Relaxed structures: Pt5CuP

A uniaxial stress strained Pt5CuP along [100]. Positive strain is tensile. The atoms and the rest of the lattice relaxed, so that the only stress is the imposed one.

Pt5CuP (P4/mmm), relaxed in LDA (VASP):
{"group": "P4/mmm", "cell": {"a": 3.844, "c": 6.833}, "sites": [["Cu", "1c", 0.5, 0.5, 0], ["P", "1b", 0, 0, 0.5], ["Pt", "1a", 0, 0, 0], ["Pt", "4i", 0, 0.5, 0.2877]]}

Pt5CuP (P4/mmm), relaxed in BEEF-vdW (VASP):
{"group": "P4/mmm", "cell": {"a": 3.927, "c": 7.001}, "sites": [["Cu", "1c", 0.5, 0.5, 0], ["P", "1b", 0, 0, 0.5], ["Pt", "1a", 0, 0, 0], ["Pt", "4i", 0, 0.5, 0.2909]]}

Pt5CuP (P4/mmm), -2.4% uniaxial strain along [100], relaxed in r2SCAN (VASP):
{"group": "Pmmm", "cell": {"a": 3.781, "b": 3.93, "c": 6.978}, "sites": [["Cu", "1f", 0.5, 0.5, 0], ["P", "1c", 0, 0, 0.5], ["Pt", "1a", 0, 0, 0], ["Pt", "2r", 0, 0.5, 0.2896], ["Pt", "2s", 0.5, 0, 0.2893]]}

Pt5CuP (P4/mmm), -2.4% uniaxial strain along [100], relaxed in PBEsol (Quantum ESPRESSO):
{"group": "Pmmm", "cell": {"a": 3.764, "b": 3.908, "c": 6.9}, "sites": [["Cu", "1f", 0.5, 0.5, 0], ["P", "1c", 0, 0, 0.5], ["Pt", "1a", 0, 0, 0], ["Pt", "2r", 0, 0.5, 0.2893], ["Pt", "2s", 0.5, 0, 0.2888]]}

Pt5CuP (P4/mmm), -2.4% uniaxial strain along [100], relaxed in LDA (VASP):
{"group": "Pmmm", "cell": {"a": 3.751, "b": 3.895, "c": 6.884}, "sites": [["Cu", "1f", 0.5, 0.5, 0], ["P", "1c", 0, 0, 0.5], ["Pt", "1a", 0, 0, 0], ["Pt", "2r", 0, 0.5, 0.2879], ["Pt", "2s", 0.5, 0, 0.2877]]}

Pt5CuP (P4/mmm), -2.4% uniaxial strain along [100], relaxed in BEEF-vdW (VASP):
{"group": "Pmmm", "cell": {"a": 3.833, "b": 3.985, "c": 7.045}, "sites": [["Cu", "1f", 0.5, 0.5, 0], ["P", "1c", 0, 0, 0.5], ["Pt", "1a", 0, 0, 0], ["Pt", "2r", 0, 0.5, 0.2913], ["Pt", "2s", 0.5, 0, 0.2908]]}

Pt5CuP (P4/mmm), -1.2% uniaxial strain along [100], relaxed in r2SCAN (VASP):
{"group": "Pmmm", "cell": {"a": 3.827, "b": 3.903, "c": 6.953}, "sites": [["Cu", "1f", 0.5, 0.5, 0], ["P", "1c", 0, 0, 0.5], ["Pt", "1a", 0, 0, 0], ["Pt", "2r", 0, 0.5, 0.2894], ["Pt", "2s", 0.5, 0, 0.2893]]}

Pt5CuP (P4/mmm), -1.2% uniaxial strain along [100], relaxed in PBEsol (Quantum ESPRESSO):
{"group": "Pmmm", "cell": {"a": 3.81, "b": 3.882, "c": 6.874}, "sites": [["Cu", "1f", 0.5, 0.5, 0], ["P", "1c", 0, 0, 0.5], ["Pt", "1a", 0, 0, 0], ["Pt", "2r", 0, 0.5, 0.2891], ["Pt", "2s", 0.5, 0, 0.2889]]}

Pt5CuP (P4/mmm), -1.2% uniaxial strain along [100], relaxed in LDA (VASP):
{"group": "Pmmm", "cell": {"a": 3.797, "b": 3.869, "c": 6.857}, "sites": [["Cu", "1f", 0.5, 0.5, 0], ["P", "1c", 0, 0, 0.5], ["Pt", "1a", 0, 0, 0], ["Pt", "2r", 0, 0.5, 0.2878], ["Pt", "2s", 0.5, 0, 0.2877]]}

Pt5CuP (P4/mmm), -1.2% uniaxial strain along [100], relaxed in BEEF-vdW (VASP):
{"group": "Pmmm", "cell": {"a": 3.88, "b": 3.956, "c": 7.021}, "sites": [["Cu", "1f", 0.5, 0.5, 0], ["P", "1c", 0, 0, 0.5], ["Pt", "1a", 0, 0, 0], ["Pt", "2r", 0, 0.5, 0.2911], ["Pt", "2s", 0.5, 0, 0.2909]]}

Pt5CuP (P4/mmm), +1.2% uniaxial strain along [100], relaxed in r2SCAN (VASP):
{"group": "Pmmm", "cell": {"a": 3.846, "b": 3.92, "c": 6.916}, "sites": [["Cu", "1f", 0.5, 0.5, 0], ["P", "1c", 0, 0, 0.5], ["Pt", "1a", 0, 0, 0], ["Pt", "2r", 0, 0.5, 0.2893], ["Pt", "2s", 0.5, 0, 0.2893]]}

Pt5CuP (P4/mmm), +1.2% uniaxial strain along [100], relaxed in PBEsol (Quantum ESPRESSO):
{"group": "Pmmm", "cell": {"a": 3.83, "b": 3.903, "c": 6.833}, "sites": [["Cu", "1f", 0.5, 0.5, 0], ["P", "1c", 0, 0, 0.5], ["Pt", "1a", 0, 0, 0], ["Pt", "2r", 0, 0.5, 0.289], ["Pt", "2s", 0.5, 0, 0.2889]]}

Pt5CuP (P4/mmm), +1.2% uniaxial strain along [100], relaxed in LDA (VASP):
{"group": "Pmmm", "cell": {"a": 3.818, "b": 3.89, "c": 6.814}, "sites": [["Cu", "1f", 0.5, 0.5, 0], ["P", "1c", 0, 0, 0.5], ["Pt", "1a", 0, 0, 0], ["Pt", "2r", 0, 0.5, 0.2877], ["Pt", "2s", 0.5, 0, 0.2877]]}

Pt5CuP (P4/mmm), +1.2% uniaxial strain along [100], relaxed in BEEF-vdW (VASP):
{"group": "Pmmm", "cell": {"a": 3.899, "b": 3.975, "c": 6.985}, "sites": [["Cu", "1f", 0.5, 0.5, 0], ["P", "1c", 0, 0, 0.5], ["Pt", "1a", 0, 0, 0], ["Pt", "2r", 0, 0.5, 0.291], ["Pt", "2s", 0.5, 0, 0.2908]]}

Pt5CuP (P4/mmm), +2.4% uniaxial strain along [100], relaxed in r2SCAN (VASP):
{"group": "Pmmm", "cell": {"a": 3.82, "b": 3.967, "c": 6.902}, "sites": [["Cu", "1f", 0.5, 0.5, 0], ["P", "1c", 0, 0, 0.5], ["Pt", "1a", 0, 0, 0], ["Pt", "2r", 0, 0.5, 0.2893], ["Pt", "2s", 0.5, 0, 0.2892]]}

Pt5CuP (P4/mmm), +2.4% uniaxial strain along [100], relaxed in PBEsol (Quantum ESPRESSO):
{"group": "Pmmm", "cell": {"a": 3.804, "b": 3.949, "c": 6.82}, "sites": [["Cu", "1f", 0.5, 0.5, 0], ["P", "1c", 0, 0, 0.5], ["Pt", "1a", 0, 0, 0], ["Pt", "2r", 0, 0.5, 0.289], ["Pt", "2s", 0.5, 0, 0.2888]]}

Pt5CuP (P4/mmm), +2.4% uniaxial strain along [100], relaxed in LDA (VASP):
{"group": "Pmmm", "cell": {"a": 3.792, "b": 3.936, "c": 6.8}, "sites": [["Cu", "1f", 0.5, 0.5, 0], ["P", "1c", 0, 0, 0.5], ["Pt", "1a", 0, 0, 0], ["Pt", "2r", 0, 0.5, 0.2877], ["Pt", "2s", 0.5, 0, 0.2876]]}

Pt5CuP (P4/mmm), +2.4% uniaxial strain along [100], relaxed in BEEF-vdW (VASP):
{"group": "Pmmm", "cell": {"a": 3.871, "b": 4.022, "c": 6.973}, "sites": [["Cu", "1f", 0.5, 0.5, 0], ["P", "1c", 0, 0, 0.5], ["Pt", "1a", 0, 0, 0], ["Pt", "2r", 0, 0.5, 0.291], ["Pt", "2s", 0.5, 0, 0.2907]]}

Pt5CuP (P4/mmm), +2.4% uniaxial strain along [100], other dimensions held, relaxed in r2SCAN (VASP):
{"group": "Pmmm", "cell": {"a": 3.874, "b": 3.967, "c": 6.933}, "sites": [["Cu", "1f", 0.5, 0.5, 0], ["P", "1c", 0, 0, 0.5], ["Pt", "1a", 0, 0, 0], ["Pt", "2r", 0, 0.5, 0.2893], ["Pt", "2s", 0.5, 0, 0.2893]]}

Pt5CuP (P4/mmm), +2.4% uniaxial strain along [100], other dimensions held, relaxed in PBEsol (Quantum ESPRESSO):
{"group": "Pmmm", "cell": {"a": 3.856, "b": 3.949, "c": 6.851}, "sites": [["Cu", "1f", 0.5, 0.5, 0], ["P", "1c", 0, 0, 0.5], ["Pt", "1a", 0, 0, 0], ["Pt", "2r", 0, 0.5, 0.2889], ["Pt", "2s", 0.5, 0, 0.2889]]}

Pt5CuP (P4/mmm), +2.4% uniaxial strain along [100], other dimensions held, relaxed in LDA (VASP):
{"group": "Pmmm", "cell": {"a": 3.844, "b": 3.936, "c": 6.833}, "sites": [["Cu", "1f", 0.5, 0.5, 0], ["P", "1c", 0, 0, 0.5], ["Pt", "1a", 0, 0, 0], ["Pt", "2r", 0, 0.5, 0.2876], ["Pt", "2s", 0.5, 0, 0.2877]]}

Pt5CuP (P4/mmm), +2.4% uniaxial strain along [100], other dimensions held, relaxed in BEEF-vdW (VASP):
{"group": "Pmmm", "cell": {"a": 3.927, "b": 4.022, "c": 7.002}, "sites": [["Cu", "1f", 0.5, 0.5, 0], ["P", "1c", 0, 0, 0.5], ["Pt", "1a", 0, 0, 0], ["Pt", "2r", 0, 0.5, 0.291], ["Pt", "2s", 0.5, 0, 0.291]]}
